Relaxed structures: Sc3Ir2Sn

In Sc3Ir2Sn, a fraction x of the Ir atoms was replaced by Co. Every composition used one cell of 12 atoms with 4 of these sites, and the atoms and the lattice relaxed.

Sc3Ir2Sn (P4/mmm), relaxed in PBEsol:
{"group": "P4/mmm", "cell": {"a": 3.112, "c": 11.329}, "sites": [["Ir", "2h", 0.5, 0.5, 0.1501], ["Sc", "1a", 0, 0, 0], ["Sc", "2g", 0, 0, 0.2943], ["Sn", "1d", 0.5, 0.5, 0.5]]}

Sc3Ir2Sn (P4/mmm), relaxed in HSE06:
{"group": "P4/mmm", "cell": {"a": 3.131, "c": 11.445}, "sites": [["Ir", "2h", 0.5, 0.5, 0.1495], ["Sc", "1a", 0, 0, 0], ["Sc", "2g", 0, 0, 0.2928], ["Sn", "1d", 0.5, 0.5, 0.5]]}

Sc6CoIr3Sn2 (I4mm), spin-polarized, relaxed in r2SCAN:
{"group": "I4mm", "cell": {"a": 4.466, "c": 22.429}, "sites": [["Co", "2a", 0, 0, 0.0747], ["Ir", "2a", 0, 0, 0.4251], ["Ir", "2a", 0, 0, 0.5753], ["Ir", "2a", 0, 0, 0.9263], ["Sc", "4b", 0, 0.5, 0.0019], ["Sc", "4b", 0, 0.5, 0.1449], ["Sc", "4b", 0, 0.5, 0.3535], ["Sn", "2a", 0, 0, 0.2488], ["Sn", "2a", 0, 0, 0.7493]]}

Sc6CoIr3Sn2 (I4mm), spin-polarized, relaxed in HSE06 (doubtful):
{"group": "I4mm", "cell": {"a": 4.481, "c": 22.362}, "sites": [["Co", "2a", 0, 0, 0.0747], ["Ir", "2a", 0, 0, 0.4251], ["Ir", "2a", 0, 0, 0.5759], ["Ir", "2a", 0, 0, 0.9262], ["Sc", "4b", 0, 0.5, 0.0016], ["Sc", "4b", 0, 0.5, 0.1452], ["Sc", "4b", 0, 0.5, 0.3533], ["Sn", "2a", 0, 0, 0.2486], ["Sn", "2a", 0, 0, 0.7491]]}

Sc3CoIrSn (I4/mmm), spin-polarized, relaxed in r2SCAN (doubtful):
{"group": "I4/mmm", "cell": {"a": 4.634, "c": 20.514}, "sites": [["Co", "4e", 0, 0, 0.3279], ["Ir", "4e", 0, 0, 0.171], ["Sc", "4d", 0, 0.5, 0.25], ["Sc", "8g", 0, 0.5, 0.0989], ["Sn", "2a", 0, 0, 0], ["Sn", "2b", 0, 0, 0.5]]}

Sc6Co3IrSn2 (I4mm), spin-polarized, relaxed in r2SCAN (doubtful):
{"group": "I4mm", "cell": {"a": 4.629, "c": 20.365}, "sites": [["Co", "2a", 0, 0, 0.0794], ["Co", "2a", 0, 0, 0.4215], ["Co", "2a", 0, 0, 0.5798], ["Ir", "2a", 0, 0, 0.9209], ["Sc", "4b", 0, 0.5, 0.0009], ["Sc", "4b", 0, 0.5, 0.1505], ["Sc", "4b", 0, 0.5, 0.3487], ["Sn", "2a", 0, 0, 0.2496], ["Sn", "2a", 0, 0, 0.7485]]}

Sc3Co2Sn (P4/mmm), spin-polarized, relaxed in PBEsol:
{"group": "P4/mmm", "cell": {"a": 3.069, "c": 10.848}, "sites": [["Co", "2h", 0.5, 0.5, 0.1462], ["Sc", "1a", 0, 0, 0], ["Sc", "2g", 0, 0, 0.2861], ["Sn", "1d", 0.5, 0.5, 0.5]]}

Sc3Co2Sn (P4/mmm), spin-polarized, relaxed in r2SCAN (doubtful):
{"group": "P4/mmm", "cell": {"a": 3.275, "c": 10.079}, "sites": [["Co", "2h", 0.5, 0.5, 0.1606], ["Sc", "1a", 0, 0, 0], ["Sc", "2g", 0, 0, 0.3015], ["Sn", "1d", 0.5, 0.5, 0.5]]}
